Relaxed structures: HfRh2Al5

Films of HfRh2Al5 with (100) faces were cut to different thicknesses. Each has the bulk's composition, and bare surfaces. Indices refer to the conventional cell of the ordered crystal (I4/mmm). The in-plane lattice was held at the bulk's, and all atoms relaxed.

The (100) surface of HfRh2Al5 (I4/mmm), 4.1 Å film, relaxed in r2SCAN:
16
Lattice="4.0616 0 0 0 14.8354 0 0 0 15.0261" pbc="T T F"
Al 0 2.233 6.482
Rh 2.031 3.892 6.472
Rh 2.031 10.943 6.472
Al 0 12.603 6.482
Al 2.031 0 6.587
Al 0 5.259 6.603
Al 0 9.576 6.603
Hf 2.031 7.418 6.651
Hf 0 0 8.375
Al 2.031 2.159 8.423
Al 0 7.418 8.439
Al 2.031 12.677 8.423
Al 2.031 5.185 8.544
Al 2.031 9.651 8.544
Rh 0 3.526 8.554
Rh 0 11.31 8.554

The (100) surface of HfRh2Al5 (I4/mmm), 4.1 Å film, relaxed in PBEsol:
16
Lattice="4.052 0 0 0 14.8051 0 0 0 15.0261" pbc="T T F"
Al 2.026 0 6.55
Al 0 2.243 6.454
Rh 2.026 3.887 6.488
Rh 2.026 10.918 6.488
Al 0 12.562 6.454
Al 0 5.261 6.585
Al 0 9.544 6.585
Hf 2.026 7.403 6.691
Hf 0 0 8.335
Al 2.026 2.142 8.441
Al 2.026 12.663 8.441
Rh 0 3.515 8.538
Al 0 7.403 8.477
Rh 0 11.29 8.538
Al 2.026 5.159 8.572
Al 2.026 9.646 8.572

The (100) surface of HfRh2Al5 (I4/mmm), 6.1 Å film, relaxed in r2SCAN:
24
Lattice="4.0616 0 0 0 14.8354 0 0 0 17.0522" pbc="T T F"
Al 0 2.207 6.452
Rh 2.031 3.862 6.494
Al 0 5.275 6.457
Al 0 9.561 6.457
Rh 2.031 10.973 6.494
Al 0 12.628 6.452
Al 2.031 0 6.597
Hf 2.031 7.418 6.636
Hf 0 0 8.526
Al 2.031 2.175 8.526
Rh 0 3.555 8.526
Al 2.031 5.21 8.526
Al 0 7.418 8.526
Al 2.031 9.625 8.526
Rh 0 11.28 8.526
Al 2.031 12.66 8.526
Hf 2.031 7.418 10.416
Al 2.031 0 10.455
Al 0 2.207 10.6
Rh 2.031 3.862 10.559
Al 0 5.275 10.596
Al 0 9.561 10.596
Rh 2.031 10.973 10.559
Al 0 12.628 10.6

The (100) surface of HfRh2Al5 (I4/mmm), 6.1 Å film, relaxed in PBEsol:
24
Lattice="4.052 0 0 0 14.8051 0 0 0 17.0522" pbc="T T F"
Al 0 2.213 6.445
Al 0 5.269 6.442
Al 0 9.536 6.442
Al 0 12.592 6.445
Rh 2.026 3.849 6.508
Rh 2.026 10.956 6.508
Al 2.026 0 6.593
Hf 2.026 7.403 6.645
Hf 0 0 8.526
Al 2.026 2.169 8.526
Rh 0 3.558 8.526
Al 2.026 5.213 8.526
Al 0 7.403 8.526
Al 2.026 9.592 8.526
Rh 0 11.247 8.526
Al 2.026 12.636 8.526
Hf 2.026 7.403 10.407
Al 2.026 0 10.46
Rh 2.026 3.849 10.544
Rh 2.026 10.956 10.544
Al 0 2.213 10.607
Al 0 5.269 10.61
Al 0 9.536 10.61
Al 0 12.592 10.607

The (100) surface of HfRh2Al5 (I4/mmm), 8.1 Å film, relaxed in r2SCAN:
32
Lattice="4.0616 0 0 0 14.8354 0 0 0 19.0783" pbc="T T F"
Al 0 2.213 6.449
Al 0 5.276 6.435
Al 0 9.559 6.435
Al 0 12.622 6.449
Rh 2.031 3.862 6.488
Rh 2.031 10.973 6.488
Al 2.031 0 6.592
Hf 2.031 7.418 6.592
Al 2.031 2.157 8.445
Al 2.031 12.679 8.445
Rh 0 3.559 8.547
Al 2.031 5.24 8.489
Al 0 7.418 8.506
Al 2.031 9.595 8.489
Rh 0 11.277 8.547
Hf 0 0 8.589
Rh 2.031 3.859 10.531
Hf 2.031 7.418 10.489
Rh 2.031 10.976 10.531
Al 2.031 0 10.572
Al 0 2.178 10.589
Al 0 5.261 10.634
Al 0 9.575 10.634
Al 0 12.658 10.589
Hf 0 0 12.487
Al 0 7.418 12.487
Al 2.031 2.141 12.643
Rh 0 3.556 12.591
Al 2.031 5.204 12.629
Al 2.031 9.631 12.629
Rh 0 11.28 12.591
Al 2.031 12.694 12.643

The (100) surface of HfRh2Al5 (I4/mmm), 8.1 Å film, relaxed in PBEsol:
32
Lattice="4.052 0 0 0 14.8051 0 0 0 19.0783" pbc="T T F"
Al 0 2.234 6.436
Al 0 5.28 6.425
Al 0 9.525 6.425
Al 0 12.571 6.436
Rh 2.026 3.865 6.51
Rh 2.026 10.94 6.51
Al 2.026 0 6.57
Hf 2.026 7.403 6.617
Al 2.026 2.153 8.445
Al 2.026 12.652 8.445
Al 2.026 5.245 8.51
Al 0 7.403 8.53
Al 2.026 9.56 8.51
Hf 0 0 8.56
Rh 0 3.566 8.551
Rh 0 11.239 8.551
Al 2.026 0 10.548
Rh 2.026 3.836 10.528
Hf 2.026 7.403 10.519
Rh 2.026 10.969 10.528
Al 0 2.158 10.569
Al 0 5.25 10.633
Al 0 9.556 10.633
Al 0 12.647 10.569
Hf 0 0 12.461
Al 0 7.403 12.508
Rh 0 3.537 12.568
Al 2.026 5.168 12.642
Al 2.026 9.637 12.642
Rh 0 11.268 12.568
Al 2.026 2.122 12.653
Al 2.026 12.683 12.653

The (100) surface of HfRh2Al5 (I4/mmm), 10.1 Å film, relaxed in r2SCAN:
40
Lattice="4.0616 0 0 0 14.8354 0 0 0 21.1043" pbc="T T F"
Al 0 2.198 6.438
Al 0 12.637 6.438
Al 2.031 0 6.539
Rh 2.031 3.851 6.491
Al 0 5.278 6.481
Al 0 9.557 6.481
Rh 2.031 10.984 6.491
Hf 2.031 7.418 6.623
Hf 0 0 8.538
Al 2.031 2.141 8.45
Rh 0 3.54 8.544
Al 2.031 5.239 8.494
Al 0 7.418 8.529
Al 2.031 9.597 8.494
Rh 0 11.296 8.544
Al 2.031 12.694 8.45
Al 2.031 0 10.552
Al 0 2.122 10.552
Rh 2.031 3.875 10.552
Al 0 5.264 10.552
Hf 2.031 7.418 10.552
Al 0 9.571 10.552
Rh 2.031 10.96 10.552
Al 0 12.713 10.552
Hf 0 0 12.566
Rh 0 3.54 12.56
Al 2.031 5.239 12.611
Al 0 7.418 12.575
Al 2.031 9.597 12.611
Rh 0 11.296 12.56
Al 2.031 2.141 12.654
Al 2.031 12.694 12.654
Hf 2.031 7.418 14.482
Al 2.031 0 14.566
Rh 2.031 3.851 14.614
Al 0 5.278 14.623
Al 0 9.557 14.623
Rh 2.031 10.984 14.614
Al 0 2.198 14.666
Al 0 12.637 14.666

The (100) surface of HfRh2Al5 (I4/mmm), 10.1 Å film, relaxed in PBEsol:
40
Lattice="4.052 0 0 0 14.8051 0 0 0 21.1043" pbc="T T F"
Al 0 2.209 6.432
Al 0 12.596 6.432
Al 2.026 0 6.529
Rh 2.026 3.842 6.513
Al 0 5.272 6.465
Al 0 9.533 6.465
Rh 2.026 10.963 6.513
Hf 2.026 7.403 6.634
Hf 0 0 8.533
Al 2.026 2.134 8.463
Al 2.026 5.237 8.504
Al 0 7.403 8.532
Al 2.026 9.568 8.504
Al 2.026 12.671 8.463
Rh 0 3.541 8.552
Rh 0 11.264 8.552
Al 2.026 0 10.552
Al 0 2.11 10.552
Rh 2.026 3.857 10.552
Al 0 5.256 10.552
Hf 2.026 7.403 10.552
Al 0 9.549 10.552
Rh 2.026 10.948 10.552
Al 0 12.695 10.552
Hf 0 0 12.571
Al 2.026 2.134 12.642
Rh 0 3.541 12.552
Al 2.026 5.237 12.601
Al 0 7.403 12.572
Al 2.026 9.568 12.601
Rh 0 11.264 12.552
Al 2.026 12.671 12.642
Hf 2.026 7.403 14.47
Al 2.026 0 14.576
Rh 2.026 3.842 14.592
Al 0 5.272 14.639
Al 0 9.533 14.639
Rh 2.026 10.963 14.592
Al 0 2.209 14.673
Al 0 12.596 14.673
